Relaxed structures: C12H4I4O2S4

Hydrostatic pressure was applied to C12H4I4O2S4. The atoms and the lattice relaxed at each pressure.

C12H4I4O2S4 (P-1), relaxed in r2SCAN+D3(BJ):
{"group": "P-1", "cell": {"a": 6.902, "b": 7.513, "c": 9.765, "alpha": 110.79, "beta": 107.85, "gamma": 95.63}, "sites": [["C", "2i", 0.0665, 0.1997, 0.2459], ["C", "2i", 0.1712, 0.2171, 0.1543], ["C", "2i", 0.3089, 0.8698, 0.3872], ["C", "2i", 0.338, 0.9444, 0.5546], ["C", "2i", 0.4166, 0.4347, 0.4342], ["C", "2i", 0.4634, 0.916, 0.3373], ["H", "2i", 0.0905, 0.8852, 0.7927], ["H", "2i", 0.11, 0.1503, 0.0272], ["I", "2i", 0.0135, 0.6933, 0.2356], ["I", "2i", 0.4345, 0.8052, 0.1001], ["O", "2i", 0.2062, 0.8892, 0.6018], ["S", "2i", 0.1908, 0.3305, 0.4462], ["S", "2i", 0.4183, 0.368, 0.2458]]}

C12H4I4O2S4 (P-1), relaxed in rVV10:
{"group": "P-1", "cell": {"a": 6.886, "b": 7.488, "c": 9.747, "alpha": 111.16, "beta": 107.67, "gamma": 95.36}, "sites": [["C", "2i", 0.0635, 0.1994, 0.2414], ["C", "2i", 0.1704, 0.2165, 0.1499], ["C", "2i", 0.3073, 0.8692, 0.3877], ["C", "2i", 0.338, 0.9461, 0.5566], ["C", "2i", 0.4163, 0.4347, 0.4334], ["C", "2i", 0.4622, 0.9135, 0.3361], ["H", "2i", 0.0953, 0.8847, 0.798], ["H", "2i", 0.1096, 0.1507, 0.0216], ["I", "2i", 0.0066, 0.6918, 0.2347], ["I", "2i", 0.4313, 0.7974, 0.0941], ["O", "2i", 0.2058, 0.8916, 0.6063], ["S", "2i", 0.187, 0.3303, 0.4446], ["S", "2i", 0.4204, 0.3676, 0.2431]]}

C12H4I4O2S4 (P-1), relaxed in r2SCAN+D3(BJ)-ATM:
{"group": "P-1", "cell": {"a": 6.934, "b": 7.553, "c": 9.79, "alpha": 110.72, "beta": 107.88, "gamma": 95.8}, "sites": [["C", "2i", 0.0672, 0.2002, 0.2473], ["C", "2i", 0.1706, 0.2175, 0.1555], ["C", "2i", 0.3094, 0.8703, 0.3871], ["C", "2i", 0.3384, 0.9443, 0.5541], ["C", "2i", 0.4166, 0.4348, 0.4346], ["C", "2i", 0.4634, 0.9167, 0.3376], ["H", "2i", 0.0892, 0.8846, 0.7909], ["H", "2i", 0.1089, 0.1507, 0.0287], ["I", "2i", 0.0153, 0.6934, 0.2357], ["I", "2i", 0.4349, 0.8073, 0.1013], ["O", "2i", 0.2069, 0.889, 0.6008], ["S", "2i", 0.1921, 0.3308, 0.447], ["S", "2i", 0.4169, 0.3682, 0.2462]]}

C12H4I4O2S4 (P-1), relaxed in HSE06+D3(BJ):
{"group": "P-1", "cell": {"a": 6.929, "b": 7.471, "c": 9.65, "alpha": 110.81, "beta": 108.43, "gamma": 94.67}, "sites": [["C", "2i", 0.0688, 0.2003, 0.2477], ["C", "2i", 0.1688, 0.2146, 0.1533], ["C", "2i", 0.3095, 0.869, 0.3843], ["C", "2i", 0.3404, 0.9489, 0.5552], ["C", "2i", 0.4176, 0.435, 0.435], ["C", "2i", 0.4616, 0.9107, 0.3338], ["H", "2i", 0.0866, 0.8836, 0.7901], ["H", "2i", 0.1048, 0.1461, 0.0246], ["I", "2i", 0.0193, 0.6916, 0.2333], ["I", "2i", 0.4335, 0.7989, 0.096], ["O", "2i", 0.212, 0.8963, 0.6027], ["S", "2i", 0.1959, 0.3329, 0.4504], ["S", "2i", 0.4138, 0.3651, 0.2423]]}

C12H4I4O2S4 (P-1), at 1.5 GPa, relaxed in r2SCAN+D3(BJ):
{"group": "P-1", "cell": {"a": 6.71, "b": 7.226, "c": 9.559, "alpha": 110.75, "beta": 108.2, "gamma": 94.31}, "sites": [["C", "2i", 0.0623, 0.1955, 0.2386], ["C", "2i", 0.1733, 0.2114, 0.1471], ["C", "2i", 0.3062, 0.8659, 0.387], ["C", "2i", 0.3367, 0.9439, 0.5573], ["C", "2i", 0.416, 0.4331, 0.4324], ["C", "2i", 0.463, 0.912, 0.3347], ["H", "2i", 0.0991, 0.8886, 0.8022], ["H", "2i", 0.1135, 0.144, 0.0177], ["I", "2i", 0.0046, 0.6889, 0.2336], ["I", "2i", 0.4317, 0.7938, 0.0926], ["O", "2i", 0.2043, 0.887, 0.6074], ["S", "2i", 0.1841, 0.3292, 0.4427], ["S", "2i", 0.4248, 0.3641, 0.2426]]}

C12H4I4O2S4 (P-1), at 1.5 GPa, relaxed in rVV10:
{"group": "P-1", "cell": {"a": 6.724, "b": 7.228, "c": 9.575, "alpha": 110.9, "beta": 107.96, "gamma": 94.36}, "sites": [["C", "2i", 0.0607, 0.1962, 0.2354], ["C", "2i", 0.1735, 0.2128, 0.1444], ["C", "2i", 0.305, 0.8661, 0.3878], ["C", "2i", 0.3371, 0.9449, 0.5588], ["C", "2i", 0.416, 0.4336, 0.4319], ["C", "2i", 0.4618, 0.911, 0.3342], ["H", "2i", 0.102, 0.8872, 0.8064], ["H", "2i", 0.1141, 0.1473, 0.0144], ["I", "2i", 0.0014, 0.3105, 0.7664], ["I", "2i", 0.4285, 0.7894, 0.0887], ["O", "2i", 0.2045, 0.8881, 0.611], ["S", "2i", 0.1812, 0.329, 0.4414], ["S", "2i", 0.4272, 0.3656, 0.2412]]}

C12H4I4O2S4 (P-1), at 1.5 GPa, relaxed in r2SCAN+D3(BJ)-ATM:
{"group": "P-1", "cell": {"a": 6.724, "b": 7.254, "c": 9.576, "alpha": 110.8, "beta": 108.21, "gamma": 94.36}, "sites": [["C", "2i", 0.0625, 0.1959, 0.2393], ["C", "2i", 0.1728, 0.2117, 0.1477], ["C", "2i", 0.3065, 0.8662, 0.387], ["C", "2i", 0.337, 0.9438, 0.5571], ["C", "2i", 0.416, 0.4332, 0.4325], ["C", "2i", 0.4629, 0.9124, 0.3348], ["H", "2i", 0.0985, 0.8882, 0.8013], ["H", "2i", 0.1128, 0.1442, 0.0184], ["I", "2i", 0.0055, 0.6891, 0.2336], ["I", "2i", 0.4318, 0.7947, 0.0931], ["O", "2i", 0.2048, 0.8868, 0.6069], ["S", "2i", 0.1847, 0.3297, 0.4431], ["S", "2i", 0.424, 0.3641, 0.2428]]}

C12H4I4O2S4 (P-1), at 1.5 GPa, relaxed in HSE06+D3(BJ):
{"group": "P-1", "cell": {"a": 6.711, "b": 7.172, "c": 9.458, "alpha": 110.66, "beta": 108.69, "gamma": 93.66}, "sites": [["C", "2i", 0.0631, 0.1947, 0.2396], ["C", "2i", 0.1709, 0.2083, 0.1461], ["C", "2i", 0.306, 0.8651, 0.3842], ["C", "2i", 0.3376, 0.9474, 0.5574], ["C", "2i", 0.4167, 0.433, 0.4329], ["C", "2i", 0.4618, 0.9076, 0.3318], ["H", "2i", 0.0977, 0.8889, 0.8009], ["H", "2i", 0.1087, 0.1396, 0.0153], ["I", "2i", 0.0081, 0.6867, 0.231], ["I", "2i", 0.4317, 0.7898, 0.0895], ["O", "2i", 0.2072, 0.8923, 0.6073], ["S", "2i", 0.1872, 0.3305, 0.4457], ["S", "2i", 0.4215, 0.3616, 0.2398]]}

C12H4I4O2S4 (P-1), at 3 GPa, relaxed in r2SCAN+D3(BJ):
{"group": "P-1", "cell": {"a": 6.593, "b": 7.047, "c": 9.442, "alpha": 110.65, "beta": 108.43, "gamma": 93.58}, "sites": [["C", "2i", 0.0592, 0.1935, 0.2348], ["C", "2i", 0.1736, 0.2093, 0.1434], ["C", "2i", 0.3043, 0.8638, 0.3869], ["C", "2i", 0.3358, 0.9431, 0.5586], ["C", "2i", 0.4154, 0.4323, 0.4313], ["C", "2i", 0.4627, 0.9104, 0.3333], ["H", "2i", 0.1051, 0.89, 0.8074], ["H", "2i", 0.114, 0.1423, 0.0127], ["I", "2i", 0.0016, 0.3127, 0.7676], ["I", "2i", 0.4292, 0.7892, 0.0886], ["O", "2i", 0.2028, 0.8845, 0.6102], ["S", "2i", 0.1801, 0.3282, 0.441], ["S", "2i", 0.4282, 0.363, 0.241]]}

C12H4I4O2S4 (P-1), at 3 GPa, relaxed in rVV10:
{"group": "P-1", "cell": {"a": 6.613, "b": 7.063, "c": 9.471, "alpha": 110.73, "beta": 108.27, "gamma": 93.59}, "sites": [["C", "2i", 0.058, 0.1945, 0.2322], ["C", "2i", 0.1739, 0.2107, 0.1414], ["C", "2i", 0.3034, 0.8641, 0.3878], ["C", "2i", 0.3365, 0.9439, 0.56], ["C", "2i", 0.4155, 0.4328, 0.4311], ["C", "2i", 0.4614, 0.9097, 0.3331], ["H", "2i", 0.1073, 0.8884, 0.8107], ["H", "2i", 0.1148, 0.1453, 0.0103], ["I", "2i", 0.0067, 0.3121, 0.7673], ["I", "2i", 0.426, 0.7861, 0.0855], ["O", "2i", 0.2037, 0.8855, 0.6136], ["S", "2i", 0.1776, 0.3282, 0.44], ["S", "2i", 0.4304, 0.3643, 0.24]]}

C12H4I4O2S4 (P-1), at 3 GPa, relaxed in r2SCAN+D3(BJ)-ATM:
{"group": "P-1", "cell": {"a": 6.603, "b": 7.071, "c": 9.453, "alpha": 110.69, "beta": 108.43, "gamma": 93.61}, "sites": [["C", "2i", 0.0595, 0.1938, 0.2352], ["C", "2i", 0.1735, 0.2094, 0.1438], ["C", "2i", 0.3045, 0.8641, 0.3869], ["C", "2i", 0.336, 0.943, 0.5585], ["C", "2i", 0.4155, 0.4324, 0.4314], ["C", "2i", 0.4626, 0.9107, 0.3334], ["H", "2i", 0.1044, 0.8899, 0.8067], ["H", "2i", 0.1137, 0.1423, 0.0132], ["I", "2i", 0.0008, 0.3127, 0.7676], ["I", "2i", 0.4294, 0.7898, 0.089], ["O", "2i", 0.2033, 0.8844, 0.6099], ["S", "2i", 0.1806, 0.3286, 0.4412], ["S", "2i", 0.4277, 0.3629, 0.2411]]}

C12H4I4O2S4 (P-1), at 3 GPa, relaxed in HSE06+D3(BJ):
{"group": "P-1", "cell": {"a": 6.57, "b": 6.977, "c": 9.351, "alpha": 110.48, "beta": 108.77, "gamma": 93.09}, "sites": [["C", "2i", 0.0593, 0.1925, 0.2355], ["C", "2i", 0.1719, 0.2071, 0.1427], ["C", "2i", 0.304, 0.8632, 0.3853], ["C", "2i", 0.3359, 0.945, 0.5588], ["C", "2i", 0.4155, 0.4319, 0.4315], ["C", "2i", 0.4623, 0.9077, 0.3316], ["H", "2i", 0.1051, 0.891, 0.8063], ["H", "2i", 0.1106, 0.1395, 0.0109], ["I", "2i", 0.0005, 0.6855, 0.2306], ["I", "2i", 0.4293, 0.787, 0.0867], ["O", "2i", 0.204, 0.8872, 0.6105], ["S", "2i", 0.1818, 0.3288, 0.4429], ["S", "2i", 0.4258, 0.3619, 0.2393]]}

C12H4I4O2S4 (P-1), at 4.5 GPa, relaxed in r2SCAN+D3(BJ):
{"group": "P-1", "cell": {"a": 6.512, "b": 6.909, "c": 9.352, "alpha": 110.62, "beta": 108.49, "gamma": 93.01}, "sites": [["C", "2i", 0.0577, 0.1921, 0.2323], ["C", "2i", 0.1747, 0.2074, 0.1408], ["C", "2i", 0.3034, 0.8622, 0.3868], ["C", "2i", 0.3351, 0.9427, 0.5596], ["C", "2i", 0.4152, 0.4316, 0.4306], ["C", "2i", 0.4629, 0.9089, 0.3323], ["H", "2i", 0.1088, 0.8904, 0.8107], ["H", "2i", 0.1153, 0.1407, 0.0092], ["I", "2i", 0.0052, 0.3136, 0.7683], ["I", "2i", 0.4287, 0.7843, 0.0858], ["O", "2i", 0.2017, 0.8829, 0.6124], ["S", "2i", 0.1776, 0.3276, 0.4401], ["S", "2i", 0.4313, 0.3617, 0.2399]]}

C12H4I4O2S4 (P-1), at 4.5 GPa, relaxed in rVV10:
{"group": "P-1", "cell": {"a": 6.535, "b": 6.932, "c": 9.387, "alpha": 110.62, "beta": 108.4, "gamma": 93.05}, "sites": [["C", "2i", 0.0568, 0.193, 0.2301], ["C", "2i", 0.175, 0.2088, 0.1392], ["C", "2i", 0.3025, 0.8625, 0.3877], ["C", "2i", 0.336, 0.9434, 0.5608], ["C", "2i", 0.4153, 0.4322, 0.4305], ["C", "2i", 0.4616, 0.9085, 0.3323], ["H", "2i", 0.1104, 0.8893, 0.8136], ["H", "2i", 0.1161, 0.1436, 0.0073], ["I", "2i", 0.01, 0.3131, 0.7679], ["I", "2i", 0.4252, 0.7823, 0.0831], ["O", "2i", 0.2029, 0.8836, 0.6155], ["S", "2i", 0.1753, 0.3275, 0.4392], ["S", "2i", 0.4332, 0.3633, 0.2392]]}

C12H4I4O2S4 (P-1), at 4.5 GPa, relaxed in r2SCAN+D3(BJ)-ATM:
{"group": "P-1", "cell": {"a": 6.521, "b": 6.93, "c": 9.362, "alpha": 110.66, "beta": 108.51, "gamma": 93.02}, "sites": [["C", "2i", 0.0579, 0.1923, 0.2327], ["C", "2i", 0.1745, 0.2074, 0.1412], ["C", "2i", 0.3036, 0.8625, 0.3868], ["C", "2i", 0.3353, 0.9427, 0.5595], ["C", "2i", 0.4152, 0.4317, 0.4307], ["C", "2i", 0.4629, 0.9091, 0.3324], ["H", "2i", 0.1082, 0.8904, 0.8102], ["H", "2i", 0.115, 0.1406, 0.0096], ["I", "2i", 0.0045, 0.3135, 0.7682], ["I", "2i", 0.4288, 0.7848, 0.0861], ["O", "2i", 0.2021, 0.8829, 0.6121], ["S", "2i", 0.1779, 0.3281, 0.4402], ["S", "2i", 0.4307, 0.3616, 0.24]]}

C12H4I4O2S4 (P-1), at 4.5 GPa, relaxed in HSE06+D3(BJ):
{"group": "P-1", "cell": {"a": 6.482, "b": 6.845, "c": 9.264, "alpha": 110.36, "beta": 108.85, "gamma": 92.63}, "sites": [["C", "2i", 0.0576, 0.1903, 0.2327], ["C", "2i", 0.1732, 0.2051, 0.1401], ["C", "2i", 0.3029, 0.8614, 0.3854], ["C", "2i", 0.335, 0.944, 0.5596], ["C", "2i", 0.4152, 0.4311, 0.4307], ["C", "2i", 0.4627, 0.9066, 0.3308], ["H", "2i", 0.109, 0.8928, 0.81], ["H", "2i", 0.1123, 0.1379, 0.0074], ["I", "2i", 0.0038, 0.3161, 0.7702], ["I", "2i", 0.4285, 0.7837, 0.0842], ["O", "2i", 0.2025, 0.8846, 0.6124], ["S", "2i", 0.1787, 0.3276, 0.4416], ["S", "2i", 0.429, 0.3614, 0.2384]]}
